Relaxed structures: In6P5As

In In6P5As, one In atom in 12 (site 4 of 4) was replaced by Al, Zn or Ru. All runs used one cell of 24 atoms, in which the atoms and the lattice relaxed.

Al substituting for In (site 4 of 4) in In6P5As (Pmm2), 1 in 12, relaxed in r2SCAN:
{"group": "Amm2", "cell": {"a": 12.517, "b": 8.355, "c": 11.794}, "sites": [["Al", "2b", 0.5, 0, 0.0077], ["As", "4e", 0.5, 0.2374, 0.8834], ["In", "2b", 0.5, 0, 0.5056], ["In", "4c", 0.1661, 0, 0.4986], ["In", "4c", 0.1699, 0, 0.9984], ["In", "4d", 0, 0.2496, 0.2482], ["In", "8f", 0.3324, 0.2496, 0.2488], ["P", "2a", 0, 0, 0.1221], ["P", "2a", 0, 0, 0.6241], ["P", "4c", 0.3309, 0, 0.6255], ["P", "4c", 0.3413, 0, 0.1212], ["P", "8f", 0.1661, 0.2492, 0.3736]]}

Al substituting for In (site 4 of 4) in In6P5As (Pmm2), 1 in 12, relaxed in PBEsol:
{"group": "Amm2", "cell": {"a": 12.463, "b": 8.319, "c": 11.739}, "sites": [["Al", "2b", 0.5, 0, 0.0081], ["As", "4e", 0.5, 0.2377, 0.8831], ["In", "2b", 0.5, 0, 0.5057], ["In", "4c", 0.166, 0, 0.4985], ["In", "4c", 0.1697, 0, 0.9983], ["In", "4d", 0, 0.2495, 0.2481], ["In", "8f", 0.3321, 0.2496, 0.2488], ["P", "2a", 0, 0, 0.122], ["P", "2a", 0, 0, 0.6241], ["P", "4c", 0.3308, 0, 0.6255], ["P", "4c", 0.3407, 0, 0.1215], ["P", "8f", 0.1659, 0.2492, 0.3737]]}

Zn substituting for In (site 4 of 4) in In6P5As (Pmm2), 1 in 12, relaxed in r2SCAN:
{"group": "Amm2", "cell": {"a": 12.557, "b": 8.331, "c": 11.758}, "sites": [["As", "4e", 0.5, 0.2345, 0.882], ["In", "2b", 0.5, 0, 0.5013], ["In", "4c", 0.167, 0, 0.4989], ["In", "4c", 0.1707, 0, 0.0012], ["In", "4d", 0, 0.2499, 0.2496], ["In", "8f", 0.3336, 0.2473, 0.2487], ["P", "2a", 0, 0, 0.1225], ["P", "2a", 0, 0, 0.6233], ["P", "4c", 0.332, 0, 0.6245], ["P", "4c", 0.3408, 0, 0.12], ["P", "8f", 0.1664, 0.2496, 0.8734], ["Zn", "2b", 0.5, 0, 0.0119]]}

Zn substituting for In (site 4 of 4) in In6P5As (Pmm2), 1 in 12, relaxed in PBEsol:
{"group": "Amm2", "cell": {"a": 12.499, "b": 8.288, "c": 11.695}, "sites": [["As", "4e", 0.5, 0.2332, 0.8824], ["In", "2b", 0.5, 0, 0.5011], ["In", "4c", 0.167, 0, 0.4989], ["In", "4c", 0.1707, 0, 0.0013], ["In", "4d", 0, 0.2498, 0.2496], ["In", "8f", 0.3335, 0.2471, 0.2487], ["P", "2a", 0, 0, 0.1224], ["P", "2a", 0, 0, 0.6232], ["P", "4c", 0.3321, 0, 0.6245], ["P", "4c", 0.3411, 0, 0.1197], ["P", "8f", 0.1665, 0.2496, 0.8734], ["Zn", "2b", 0.5, 0, 0.0124]]}

Ru substituting for In (site 4 of 4) in In6P5As (Pmm2), 1 in 12, spin-polarized, relaxed in r2SCAN:
{"group": "Amm2", "cell": {"a": 12.448, "b": 8.365, "c": 11.795}, "sites": [["As", "4e", 0.5, 0.2324, 0.8872], ["In", "2b", 0.5, 0, 0.5058], ["In", "4c", 0.1664, 0, 0.499], ["In", "4c", 0.173, 0, 0.9987], ["In", "4d", 0, 0.2496, 0.2485], ["In", "8f", 0.3334, 0.2486, 0.248], ["P", "2a", 0, 0, 0.1223], ["P", "2a", 0, 0, 0.6249], ["P", "4c", 0.3313, 0, 0.6265], ["P", "4c", 0.3528, 0, 0.1173], ["P", "8f", 0.1669, 0.2486, 0.374], ["Ru", "2b", 0.5, 0, 0.0046]]}

Ru substituting for In (site 4 of 4) in In6P5As (Pmm2), 1 in 12, spin-polarized, relaxed in PBEsol (doubtful):
{"group": "Amm2", "cell": {"a": 12.4, "b": 8.354, "c": 11.683}, "sites": [["As", "4e", 0.5, 0.233, 0.8881], ["In", "2b", 0.5, 0, 0.5059], ["In", "4c", 0.1666, 0, 0.4996], ["In", "4c", 0.1736, 0, 0.9988], ["In", "4d", 0, 0.2495, 0.2487], ["In", "8f", 0.3332, 0.2472, 0.2475], ["P", "2a", 0, 0, 0.122], ["P", "2a", 0, 0, 0.6255], ["P", "4c", 0.3315, 0, 0.6275], ["P", "4c", 0.3551, 0, 0.1156], ["P", "8f", 0.1668, 0.2484, 0.3745], ["Ru", "2b", 0.5, 0, 0.0019]]}
